Relaxed structures: HfNb7Al2C6

The amount of Hg in HfNb7Al2C6 was varied, by putting it in place of one Al atom (next to 6 Al and 6 Nb) in cells of 64 and 32 atoms. In each cell the atoms and the lattice relaxed.

HfNb7Al2C6 (P3m1), relaxed in HSE06:
{"group": "P3m1", "cell": {"a": 3.137, "c": 24.307}, "sites": [["Al", "1b", "1/3", "2/3", 0.246], ["Al", "1c", "2/3", "1/3", 0.7507], ["C", "1a", 0, 0, 0.5032], ["C", "1a", 0, 0, 0.9983], ["C", "1b", "1/3", "2/3", 0.6098], ["C", "1b", "1/3", "2/3", 0.8913], ["C", "1c", "2/3", "1/3", 0.1055], ["C", "1c", "2/3", "1/3", 0.3957], ["Hf", "1a", 0, 0, 0.343], ["Nb", "1a", 0, 0, 0.1536], ["Nb", "1a", 0, 0, 0.6585], ["Nb", "1a", 0, 0, 0.8431], ["Nb", "1b", "1/3", "2/3", 0.0531], ["Nb", "1b", "1/3", "2/3", 0.4478], ["Nb", "1c", "2/3", "1/3", 0.5566], ["Nb", "1c", "2/3", "1/3", 0.9437]]}

Hg substituting for Al (next to 6 Al and 6 Nb) in HfNb7Al2C6 (P3m1), 12.5% Hg, relaxed in r2SCAN:
{"group": "P3m1", "cell": {"a": 6.309, "c": 24.495}, "sites": [["Al", "1b", "1/3", "2/3", 0.2468], ["Al", "3d", 0.0037, 0.5018, 0.7504], ["Al", "3d", 0.3332, 0.1666, 0.2468], ["C", "1a", 0, 0, 0.1067], ["C", "1a", 0, 0, 0.3944], ["C", "1b", "1/3", "2/3", 0.6084], ["C", "1b", "1/3", "2/3", 0.8924], ["C", "1c", "2/3", "1/3", 0.5017], ["C", "1c", "2/3", "1/3", 0.9997], ["C", "3d", 0.1666, 0.3331, 0.5019], ["C", "3d", 0.1666, 0.3331, 0.9995], ["C", "3d", 0.3338, 0.1669, 0.6085], ["C", "3d", 0.3338, 0.1669, 0.8922], ["C", "3d", 0.5, 0, 0.3944], ["C", "3d", 0.5, 0, 0.1067], ["Hf", "1c", "2/3", "1/3", 0.3423], ["Hf", "3d", 0.1667, 0.3334, 0.3423], ["Hg", "1a", 0, 0, 0.7506], ["Nb", "1a", 0, 0, 0.5552], ["Nb", "1a", 0, 0, 0.945], ["Nb", "1b", "1/3", "2/3", 0.0541], ["Nb", "1b", "1/3", "2/3", 0.4466], ["Nb", "1c", "2/3", "1/3", 0.1549], ["Nb", "1c", "2/3", "1/3", 0.6576], ["Nb", "1c", "2/3", "1/3", 0.8437], ["Nb", "3d", 0.1667, 0.3334, 0.1549], ["Nb", "3d", 0.1674, 0.3349, 0.6565], ["Nb", "3d", 0.1675, 0.335, 0.8448], ["Nb", "3d", 0.3334, 0.1667, 0.0542], ["Nb", "3d", 0.3335, 0.1667, 0.4466], ["Nb", "3d", 0.5003, 0.0006, 0.945], ["Nb", "3d", 0.5003, 0.0006, 0.5552]]}

Hg substituting for Al (next to 6 Al and 6 Nb) in HfNb7Al2C6 (P3m1), 12.5% Hg, relaxed in PBEsol:
{"group": "P3m1", "cell": {"a": 6.265, "c": 24.364}, "sites": [["Al", "1b", "1/3", "2/3", 0.2468], ["Al", "3d", 0.0025, 0.5013, 0.7504], ["Al", "3d", 0.3332, 0.1666, 0.2468], ["C", "1a", 0, 0, 0.1066], ["C", "1a", 0, 0, 0.3946], ["C", "1b", "1/3", "2/3", 0.6085], ["C", "1b", "1/3", "2/3", 0.8923], ["C", "1c", "2/3", "1/3", 0.5018], ["C", "1c", "2/3", "1/3", 0.9996], ["C", "3d", 0.1666, 0.3331, 0.5019], ["C", "3d", 0.1666, 0.3332, 0.9994], ["C", "3d", 0.3338, 0.1669, 0.6086], ["C", "3d", 0.3338, 0.1669, 0.8922], ["C", "3d", 0.5, 0, 0.3946], ["C", "3d", 0.5, 0, 0.1066], ["Hf", "1c", "2/3", "1/3", 0.3425], ["Hf", "3d", 0.1667, 0.3334, 0.3425], ["Hg", "1a", 0, 0, 0.7506], ["Nb", "1a", 0, 0, 0.5553], ["Nb", "1a", 0, 0, 0.945], ["Nb", "1b", "1/3", "2/3", 0.0539], ["Nb", "1b", "1/3", "2/3", 0.4469], ["Nb", "1c", "2/3", "1/3", 0.1545], ["Nb", "1c", "2/3", "1/3", 0.6574], ["Nb", "1c", "2/3", "1/3", 0.8439], ["Nb", "3d", 0.1667, 0.3334, 0.1545], ["Nb", "3d", 0.1673, 0.3346, 0.6565], ["Nb", "3d", 0.1674, 0.3347, 0.8448], ["Nb", "3d", 0.3334, 0.1667, 0.0539], ["Nb", "3d", 0.3335, 0.1667, 0.4469], ["Nb", "3d", 0.5003, 0.0005, 0.945], ["Nb", "3d", 0.5003, 0.0005, 0.5553]]}

Hg substituting for Al (next to 6 Al and 6 Nb) in HfNb7Al2C6 (P3m1), 12.5% Hg, relaxed in HSE06:
{"group": "P3m1", "cell": {"a": 6.277, "c": 24.406}, "sites": [["Al", "1b", "1/3", "2/3", 0.2462], ["Al", "3d", 0.0027, 0.5013, 0.7505], ["Al", "3d", 0.3332, 0.1666, 0.2462], ["C", "1a", 0, 0, 0.1062], ["C", "1a", 0, 0, 0.3951], ["C", "1b", "1/3", "2/3", 0.6083], ["C", "1b", "1/3", "2/3", 0.8926], ["C", "1c", "2/3", "1/3", 0.5019], ["C", "1c", "2/3", "1/3", 0.9996], ["C", "3d", 0.1666, 0.3331, 0.5021], ["C", "3d", 0.1666, 0.3331, 0.9994], ["C", "3d", 0.3337, 0.1669, 0.6084], ["C", "3d", 0.3338, 0.1669, 0.8925], ["C", "3d", 0.5, 0, 0.3951], ["C", "3d", 0.5, 0, 0.1062], ["Hf", "1c", "2/3", "1/3", 0.3426], ["Hf", "3d", 0.1667, 0.3334, 0.3426], ["Hg", "1a", 0, 0, 0.7507], ["Nb", "1a", 0, 0, 0.5554], ["Nb", "1a", 0, 0, 0.9449], ["Nb", "1b", "1/3", "2/3", 0.0539], ["Nb", "1b", "1/3", "2/3", 0.447], ["Nb", "1c", "2/3", "1/3", 0.1542], ["Nb", "1c", "2/3", "1/3", 0.6572], ["Nb", "1c", "2/3", "1/3", 0.8442], ["Nb", "3d", 0.1667, 0.3333, 0.1542], ["Nb", "3d", 0.1674, 0.3348, 0.6563], ["Nb", "3d", 0.1675, 0.3349, 0.8452], ["Nb", "3d", 0.3334, 0.1667, 0.0539], ["Nb", "3d", 0.3335, 0.1668, 0.447], ["Nb", "3d", 0.5003, 0.0006, 0.9449], ["Nb", "3d", 0.5003, 0.0006, 0.5554]]}

Hg substituting for Al (next to 6 Al and 6 Nb) in HfNb7Al2C6 (P3m1), 25% Hg, relaxed in r2SCAN:
32
Lattice="3.1588 0 0 -1.5794 2.7356 0 0 0 49.0887" pbc="T T T"
Nb 0 1.824 1.258
C 1.579 0.912 2.545
Nb 0 0 3.718
Al 0 1.824 5.974
Hf 0 0 8.302
C 1.579 0.912 9.585
Nb 0 1.824 10.86
C 0 0 12.207
Nb 1.579 0.912 13.522
C 0 1.824 14.84
Nb 0 0 15.989
Hg 1.579 0.912 18.425
Nb 0 0 20.862
C 0 1.824 21.996
Nb 1.579 0.912 23.305
C 0 0 24.647
Nb 0 1.824 25.968
C 1.579 0.912 27.259
Nb 0 0 28.449
Al 0 1.824 30.687
Hf 0 0 33.026
C 1.579 0.912 34.297
Nb 0 1.824 35.578
C 0 0 36.929
Nb 1.579 0.912 38.229
C 0 1.824 39.533
Nb 0 0 40.726
Al 1.579 0.912 42.963
Nb 0 0 45.211
C 0 1.824 46.389
Nb 1.579 0.912 47.677
C 0 0 49.007

Hg substituting for Al (next to 6 Al and 6 Nb) in HfNb7Al2C6 (P3m1), 25% Hg, relaxed in PBEsol:
32
Lattice="3.1363 0 0 -1.5682 2.7162 0 0 0 48.8013" pbc="T T T"
Nb 0 1.811 1.248
C 1.568 0.905 2.53
Nb 0 0 3.692
Al 0 1.811 5.944
Hf 0 0 8.266
C 1.568 0.905 9.54
Nb 0 1.811 10.811
C 0 0 12.147
Nb 1.568 0.905 13.453
C 0 1.811 14.761
Nb 0 0 15.907
Hg 1.568 0.905 18.317
Nb 0 0 20.729
C 0 1.811 21.861
Nb 1.568 0.905 23.16
C 0 0 24.491
Nb 0 1.811 25.804
C 1.568 0.905 27.089
Nb 0 0 28.267
Al 0 1.811 30.501
Hf 0 0 32.833
C 1.568 0.905 34.097
Nb 0 1.811 35.372
C 0 0 36.711
Nb 1.568 0.905 38.005
C 0 1.811 39.301
Nb 0 0 40.483
Al 1.568 0.905 42.711
Nb 0 0 44.949
C 0 1.811 46.118
Nb 1.568 0.905 47.4
C 0 0 48.721

Hg substituting for Al (next to 6 Al and 6 Nb) in HfNb7Al2C6 (P3m1), 25% Hg, relaxed in HSE06:
32
Lattice="3.1409 0 0 -1.5704 2.7201 0 0 0 48.9418" pbc="T T T"
Nb 0 1.813 1.243
C 1.57 0.907 2.519
Nb 0 0 3.683
Al 0 1.813 5.936
Hf 0 0 8.279
C 1.57 0.907 9.567
Nb 0 1.813 10.83
C 0 0 12.168
Nb 1.57 0.907 13.477
C 0 1.813 14.781
Nb 0 0 15.927
Hg 1.57 0.907 18.365
Nb 0 0 20.81
C 0 1.813 21.938
Nb 1.57 0.907 23.237
C 0 0 24.576
Nb 0 1.813 25.889
C 1.57 0.907 27.17
Nb 0 0 28.354
Al 0 1.813 30.588
Hf 0 0 32.943
C 1.57 0.907 34.222
Nb 0 1.813 35.488
C 0 0 36.833
Nb 1.57 0.907 38.128
C 0 1.813 39.42
Nb 0 0 40.605
Al 1.57 0.907 42.842
Nb 0 0 45.084
C 0 1.813 46.255
Nb 1.57 0.907 47.531
C 0 0 48.852
